Computed properties of LiNd2AgSb4 (P-4m2)

This crystal was modelled from LiNd2AgAs4 (P-4m2; itself made from NdAgAs2 by substitution) by replacing As by Sb.

The geometry is from PBE (VASP, 520 eV cutoff) under symmetry constraints. Values from the machine-learned potential PET-OMat-S follow a separate relaxation.

Computing times, on virtual CPUs of a shared server
Method | k-points | One run
PBE (VASP) | 9×9×3 | 4.3 min on 8 CPUs
PET-OMat-S | n/a | under 1 s on 1 CPU
One run is the wall time to compute the 8-atom cell from scratch, at fixed geometry with those k-points, plus any analysis of its bands, orbitals and charges, which differs between methods.

The density of states is a broadened average over interpolated bands, and can be 20% or more from the value at the Fermi level itself. The orbitals' densities at the program's own Fermi level add up to more than the PBE density of states. Two such values in three are over 10% too low, and some by half. PBE: Without U the 4f levels lie too near the Fermi level. The spins were started parallel, and another order may lie lower.

The crystal is tetragonal (P-4m2). Its primitive cell in POSCAR format:
LiNd2AgSb4
1.0
4.393 0 0
0 4.393 0
0 0 10.6627
Li Sb Ag Nd
1 4 1 2
Direct
0.5 0.5 0
0 0.5 0.8305
0.5 0 0.1695
0.5 0.5 0.5
0 0 0.5
0 0 0
0 0.5 0.2609
0.5 0 0.7391

At 0 K, PET-OMat-S finds no imaginary vibration in a supercell of 32 atoms.

Property | PBE | PET-OMat-S
Formation energy (eV/atom) | −0.783 | −0.778
Spin moment per atom (μB) | 0.79 | n/a
Volume per atom (Å³) | 25.72 | 25.78
Bulk modulus (GPa) | n/a | 56
Density of states at E_F (states/eV per atom) | 0.87 | n/a

It has no band gap in PBE, and the states at the Fermi level are mainly Nd f.